Relaxed structures: Ba3ScSn2O9

In Ba3ScSn2O9, one Sn atom in 6 was replaced by Ti or Ge. All runs used one cell of 45 atoms, in which the atoms and the lattice relaxed.

Ba3ScSn2O9 (P-3m1), relaxed in HSE06:
{"group": "P-3m1", "cell": {"a": 5.858, "c": 7.175}, "sites": [["Ba", "1a", 0, 0, 0], ["Ba", "2d", "1/3", "2/3", 0.6637], ["O", "3e", 0, 0.5, 0], ["O", "6i", 0.1682, 0.3364, 0.3305], ["Sc", "1b", 0, 0, 0.5], ["Sn", "2d", "1/3", "2/3", 0.1674]]}

Ti substituting for Sn in Ba3ScSn2O9 (P-3m1), 1 in 6, spin-polarized, relaxed in r2SCAN:
{"group": "R3", "cell": {"a": 10.13, "c": 21.504}, "sites": [["Ba", "3a", 0, 0, 0.2225], ["Ba", "3a", 0, 0, 0.555], ["Ba", "3a", 0, 0, 0.8882], ["Ba", "9b", 0.0006, 0.3336, 0.1118], ["Ba", "9b", 0.0018, 0.6667, 0.0003], ["O", "9b", 0.0001, 0.1669, 0.9999], ["O", "9b", 0.0003, 0.1632, 0.3343], ["O", "9b", 0.0015, 0.4982, 0.2226], ["O", "9b", 0.0026, 0.8347, 0.1099], ["O", "9b", 0.1576, 0.1574, 0.4411], ["O", "9b", 0.166, 0.3341, 0.2229], ["O", "9b", 0.1666, 0.3343, 0.8899], ["O", "9b", 0.1667, 0.4995, 0.3336], ["O", "9b", 0.1673, 0.1653, 0.7769], ["Sc", "9b", 0, 0.6668, 0.8335], ["Sn", "3a", 0, 0, 0.056], ["Sn", "3a", 0, 0, 0.7228], ["Sn", "9b", 0.0001, 0.3322, 0.278], ["Ti", "3a", 0, 0, 0.3916]]}

Ti substituting for Sn in Ba3ScSn2O9 (P-3m1), 1 in 6, spin-polarized, relaxed in PBEsol (doubtful):
{"group": "R3", "cell": {"a": 10.085, "c": 21.405}, "sites": [["Ba", "3a", 0, 0, 0.2214], ["Ba", "3a", 0, 0, 0.5549], ["Ba", "3a", 0, 0, 0.8894], ["Ba", "9b", 0, 0.6689, 0.0003], ["Ba", "9b", 0.0012, 0.3342, 0.7785], ["O", "9b", 0.0002, 0.1625, 0.0012], ["O", "9b", 0.0002, 0.1668, 0.6665], ["O", "9b", 0.0016, 0.4985, 0.889], ["O", "9b", 0.0029, 0.834, 0.7768], ["O", "9b", 0.1579, 0.1578, 0.108], ["O", "9b", 0.1665, 0.8322, 0.5563], ["O", "9b", 0.1666, 0.3341, 0.8893], ["O", "9b", 0.1667, 0.4993, 0.0003], ["O", "9b", 0.1676, 0.6692, 0.1105], ["Sc", "9b", 0.0003, 0.6675, 0.1666], ["Sn", "3a", 0, 0, 0.3898], ["Sn", "3a", 0, 0, 0.7231], ["Sn", "9b", 0.0019, 0.3352, 0.611], ["Ti", "3a", 0, 0, 0.0585]]}

Ti substituting for Sn in Ba3ScSn2O9 (P-3m1), 1 in 6, spin-polarized, relaxed in HSE06 (doubtful: the cells may be in different spin or electronic states, so their differences needn't come from the stated change):
{"group": "R3", "cell": {"a": 10.155, "c": 21.449}, "sites": [["Ba", "3a", 0, 0, 0.2251], ["Ba", "3a", 0, 0, 0.5545], ["Ba", "3a", 0, 0, 0.8819], ["Ba", "9b", 0.0068, 0.3345, 0.4464], ["Ba", "9b", 0.0099, 0.674, 0.3335], ["O", "9b", 0.001, 0.1702, 0.6665], ["O", "9b", 0.0049, 0.8364, 0.7763], ["O", "9b", 0.0093, 0.8388, 0.4452], ["O", "9b", 0.0104, 0.1645, 0.0004], ["O", "9b", 0.0162, 0.8489, 0.104], ["O", "9b", 0.1672, 0.829, 0.2222], ["O", "9b", 0.1681, 0.344, 0.8871], ["O", "9b", 0.1687, 0.4947, 0.0011], ["O", "9b", 0.1748, 0.8247, 0.5612], ["Sc", "9b", 0.0033, 0.6687, 0.5008], ["Sn", "3a", 0, 0, 0.3919], ["Sn", "3a", 0, 0, 0.7222], ["Sn", "9b", 0.0033, 0.3408, 0.9416], ["Ti", "3a", 0, 0, 0.0655]]}

Ge substituting for Sn in Ba3ScSn2O9 (P-3m1), 1 in 6, relaxed in r2SCAN:
{"group": "R3", "cell": {"a": 10.106, "c": 21.449}, "sites": [["Ba", "3a", 0, 0, 0.2208], ["Ba", "3a", 0, 0, 0.5546], ["Ba", "3a", 0, 0, 0.8888], ["Ba", "9b", 0.0002, 0.6686, 0.0003], ["Ba", "9b", 0.0013, 0.3344, 0.7785], ["Ge", "3a", 0, 0, 0.0564], ["O", "9b", 0.0002, 0.1577, 0.0026], ["O", "9b", 0.0004, 0.4991, 0.5566], ["O", "9b", 0.0016, 0.1683, 0.6666], ["O", "9b", 0.0019, 0.498, 0.8891], ["O", "9b", 0.0028, 0.8345, 0.7765], ["O", "9b", 0.1549, 0.1545, 0.1067], ["O", "9b", 0.1665, 0.4975, 0.0005], ["O", "9b", 0.1672, 0.8318, 0.557], ["O", "9b", 0.1673, 0.1655, 0.4437], ["Sc", "9b", 0.0001, 0.6678, 0.1665], ["Sn", "3a", 0, 0, 0.3894], ["Sn", "3a", 0, 0, 0.7227], ["Sn", "9b", 0.0019, 0.3351, 0.6112]]}

Ge substituting for Sn in Ba3ScSn2O9 (P-3m1), 1 in 6, relaxed in PBEsol:
{"group": "R3", "cell": {"a": 10.065, "c": 21.361}, "sites": [["Ba", "3a", 0, 0, 0.2221], ["Ba", "3a", 0, 0, 0.5542], ["Ba", "3a", 0, 0, 0.8879], ["Ba", "9b", 0.0002, 0.6686, 0.3336], ["Ba", "9b", 0.0013, 0.3343, 0.1118], ["Ge", "3a", 0, 0, 0.39], ["O", "9b", 0.0002, 0.1578, 0.336], ["O", "9b", 0.0005, 0.4999, 0.8897], ["O", "9b", 0.0017, 0.1683, 0.9998], ["O", "9b", 0.0021, 0.4984, 0.222], ["O", "9b", 0.0031, 0.8339, 0.11], ["O", "9b", 0.1557, 0.1553, 0.4405], ["O", "9b", 0.1662, 0.8307, 0.89], ["O", "9b", 0.1665, 0.4973, 0.3339], ["O", "9b", 0.1672, 0.6686, 0.444], ["Sc", "9b", 0.0002, 0.6683, 0.4998], ["Sn", "3a", 0, 0, 0.0564], ["Sn", "3a", 0, 0, 0.7231], ["Sn", "9b", 0.0023, 0.3353, 0.9443]]}

Ge substituting for Sn in Ba3ScSn2O9 (P-3m1), 1 in 6, relaxed in HSE06:
{"group": "R3", "cell": {"a": 10.083, "c": 21.407}, "sites": [["Ba", "3a", 0, 0, 0.2216], ["Ba", "3a", 0, 0, 0.5546], ["Ba", "3a", 0, 0, 0.8883], ["Ba", "9b", 0.0002, 0.668, 0.0002], ["Ba", "9b", 0.0007, 0.3338, 0.7785], ["Ge", "3a", 0, 0, 0.056], ["O", "9b", 0.0003, 0.1574, 0.0027], ["O", "9b", 0.0005, 0.4991, 0.5567], ["O", "9b", 0.0018, 0.1685, 0.6664], ["O", "9b", 0.0024, 0.498, 0.889], ["O", "9b", 0.0033, 0.8347, 0.7763], ["O", "9b", 0.1545, 0.1539, 0.1066], ["O", "9b", 0.1666, 0.497, 0.0006], ["O", "9b", 0.1672, 0.8314, 0.5572], ["O", "9b", 0.1673, 0.1655, 0.4438], ["Sc", "9b", 0.0006, 0.6667, 0.8333], ["Sn", "3a", 0, 0, 0.3896], ["Sn", "3a", 0, 0, 0.7227], ["Sn", "9b", 0.0016, 0.3349, 0.6111]]}
